Relaxed structures: LaRhPdSbAs

Films of LaRhPdSbAs with (100) faces were cut to different thicknesses. Each has the bulk's composition, and bare surfaces. Indices refer to the conventional cell of the ordered crystal (P4/nmm). The in-plane lattice was held at the bulk's, and all atoms relaxed.

The (100) surface of LaRhPdSbAs (P4/nmm), 4.5 Å film, relaxed in r2SCAN:
10
Lattice="4.523 0 0 0 10.1249 0 0 0 15.2348" pbc="T T F"
As 2.262 5.079 6
Sb 0 1.652 6.463
La 0 7.287 6.607
Pd 2.262 0.377 6.941
Rh 0 4.374 6.945
Rh 2.262 5.751 8.29
Pd 0 9.748 8.294
La 2.262 2.837 8.628
Sb 2.262 8.472 8.772
As 0 5.046 9.235

The (100) surface of LaRhPdSbAs (P4/nmm), 4.5 Å film, relaxed in PBEsol:
10
Lattice="4.4694 0 0 0 10.0754 0 0 0 15.2348" pbc="T T F"
As 2.235 5.049 6
Sb 0 1.661 6.476
La 0 7.252 6.627
Pd 2.235 0.379 6.945
Rh 0 4.347 6.947
Rh 2.235 5.728 8.288
Pd 0 9.696 8.29
La 2.235 2.823 8.608
Sb 2.235 8.414 8.759
As 0 5.026 9.235

The (100) surface of LaRhPdSbAs (P4/nmm), 8.9 Å film, relaxed in r2SCAN:
20
Lattice="4.523 0 0 0 10.1249 0 0 0 19.7044" pbc="T T F"
Sb 0 1.473 6.232
As 2.262 5.154 6.28
Rh 0 4.091 6.588
La 0 7.337 6.715
Pd 2.262 0.167 6.768
Pd 0 10.111 8.539
La 2.262 2.707 8.56
As 0 5.08 8.749
Rh 2.262 6.068 8.714
Sb 2.262 8.692 8.886
Sb 0 1.433 10.819
Rh 0 4.057 10.991
As 2.262 5.045 10.955
La 0 7.418 11.144
Pd 2.262 0.014 11.165
Pd 0 9.958 12.936
La 2.262 2.788 12.989
Rh 2.262 6.034 13.116
As 0 4.971 13.424
Sb 2.262 8.652 13.472

The (100) surface of LaRhPdSbAs (P4/nmm), 8.9 Å film, relaxed in PBEsol:
20
Lattice="4.4694 0 0 0 10.0754 0 0 0 19.7044" pbc="T T F"
Sb 0 1.478 6.259
As 2.235 5.123 6.326
Rh 0 4.069 6.609
Pd 2.235 0.163 6.785
La 0 7.318 6.766
Pd 0 10.073 8.549
La 2.235 2.687 8.59
Rh 2.235 6.062 8.718
As 0 5.05 8.769
Sb 2.235 8.658 8.902
Sb 0 1.418 10.802
As 2.235 5.025 10.936
Rh 0 4.013 10.987
La 0 7.389 11.114
Pd 2.235 0.002 11.156
La 2.235 2.757 12.938
Pd 0 9.913 12.919
Rh 2.235 6.007 13.095
As 0 4.953 13.379
Sb 2.235 8.597 13.446

The (100) surface of LaRhPdSbAs (P4/nmm), 13.4 Å film, relaxed in r2SCAN:
30
Lattice="4.523 0 0 0 10.1249 0 0 0 24.174" pbc="T T F"
As 2.262 5.179 6.227
Sb 0 1.521 6.254
Rh 0 4.153 6.52
La 0 7.374 6.675
Pd 2.262 0.213 6.761
Pd 0 0.01 8.538
La 2.262 2.742 8.596
As 0 5.088 8.702
Rh 2.262 6.07 8.659
Sb 2.262 8.693 8.83
Sb 0 1.454 10.847
Rh 0 4.075 10.937
As 2.262 5.086 10.945
La 0 7.43 11.035
Pd 2.262 0.01 11.076
La 2.262 2.694 13.139
Pd 0 10.115 13.098
As 0 5.039 13.229
Rh 2.262 6.049 13.237
Sb 2.262 8.67 13.327
Sb 0 1.432 15.344
Rh 0 4.054 15.515
As 2.262 5.037 15.472
La 0 7.383 15.578
Pd 2.262 10.114 15.636
Pd 0 9.912 17.414
La 2.262 2.751 17.499
Rh 2.262 5.972 17.654
As 0 4.946 17.947
Sb 2.262 8.604 17.92

The (100) surface of LaRhPdSbAs (P4/nmm), 13.4 Å film, relaxed in PBEsol:
30
Lattice="4.4694 0 0 0 10.0754 0 0 0 24.174" pbc="T T F"
Sb 0 1.514 6.315
As 2.235 5.147 6.295
Rh 0 4.119 6.567
La 0 7.342 6.747
Pd 2.235 0.202 6.809
Pd 0 0.017 8.589
La 2.235 2.722 8.646
As 0 5.052 8.745
Rh 2.235 6.053 8.693
Sb 2.235 8.647 8.869
Sb 0 1.443 10.865
Rh 0 4.03 10.955
As 2.235 5.06 10.956
La 0 7.397 11.043
Pd 2.235 0.009 11.079
La 2.235 2.678 13.131
Pd 0 10.066 13.095
As 0 5.015 13.218
Rh 2.235 6.045 13.219
Sb 2.235 8.632 13.309
Sb 0 1.428 15.305
As 2.235 5.023 15.429
Rh 0 4.023 15.481
La 0 7.354 15.528
Pd 2.235 10.058 15.585
La 2.235 2.733 17.427
Pd 0 9.873 17.365
Rh 2.235 5.956 17.607
As 0 4.928 17.879
Sb 2.235 8.561 17.859

The (100) surface of LaRhPdSbAs (P4/nmm), 17.9 Å film, relaxed in r2SCAN:
40
Lattice="4.523 0 0 0 10.1249 0 0 0 28.6436" pbc="T T F"
Sb 0 1.513 6.233
As 2.262 5.19 6.191
Rh 0 4.145 6.481
La 0 7.392 6.631
Pd 2.262 0.219 6.736
Pd 0 0.029 8.549
La 2.262 2.752 8.578
Rh 2.262 6.08 8.617
As 0 5.097 8.654
Sb 2.262 8.701 8.79
Sb 0 1.48 10.859
Rh 0 4.099 10.898
As 2.262 5.105 10.901
Pd 2.262 0.03 11.023
La 0 7.439 10.994
Pd 0 0.009 13.105
La 2.262 2.718 13.157
As 0 5.061 13.184
Rh 2.262 6.061 13.196
Sb 2.262 8.681 13.265
Sb 0 1.444 15.378
Rh 0 4.064 15.448
As 2.262 5.064 15.46
La 0 7.407 15.487
Pd 2.262 10.116 15.539
La 2.262 2.686 17.65
Pd 0 10.095 17.62
As 0 5.02 17.742
Rh 2.262 6.026 17.746
Sb 2.262 8.645 17.784
Sb 0 1.424 19.853
Rh 0 4.045 20.027
As 2.262 5.028 19.99
La 0 7.373 20.065
Pd 2.262 10.096 20.094
Pd 0 9.906 21.908
La 2.262 2.733 22.013
Rh 2.262 5.98 22.163
Sb 2.262 8.612 22.411
As 0 4.935 22.452

The (100) surface of LaRhPdSbAs (P4/nmm), 17.9 Å film, relaxed in PBEsol:
40
Lattice="4.4694 0 0 0 10.0754 0 0 0 28.6436" pbc="T T F"
Sb 0 1.512 6.328
As 2.235 5.159 6.28
Rh 0 4.119 6.551
La 0 7.364 6.731
Pd 2.235 0.21 6.821
Pd 0 0.034 8.628
La 2.235 2.734 8.658
As 0 5.06 8.723
Rh 2.235 6.061 8.671
Sb 2.235 8.652 8.863
Sb 0 1.468 10.903
Rh 0 4.051 10.942
As 2.235 5.081 10.938
La 0 7.404 11.029
Pd 2.235 0.028 11.061
Pd 0 0.006 13.124
La 2.235 2.698 13.169
As 0 5.031 13.196
Rh 2.235 6.051 13.209
Sb 2.235 8.638 13.279
Sb 0 1.438 15.364
Rh 0 4.025 15.435
As 2.235 5.045 15.448
La 0 7.377 15.475
Pd 2.235 10.069 15.52
La 2.235 2.671 17.615
Pd 0 10.047 17.583
As 0 4.995 17.706
Rh 2.235 6.024 17.701
Sb 2.235 8.607 17.74
Sb 0 1.424 19.781
As 2.235 5.015 19.92
Rh 0 4.015 19.972
La 0 7.341 19.986
Pd 2.235 10.042 20.016
Pd 0 9.865 21.823
La 2.235 2.711 21.912
Rh 2.235 5.957 22.092
Sb 2.235 8.563 22.316
As 0 4.916 22.363
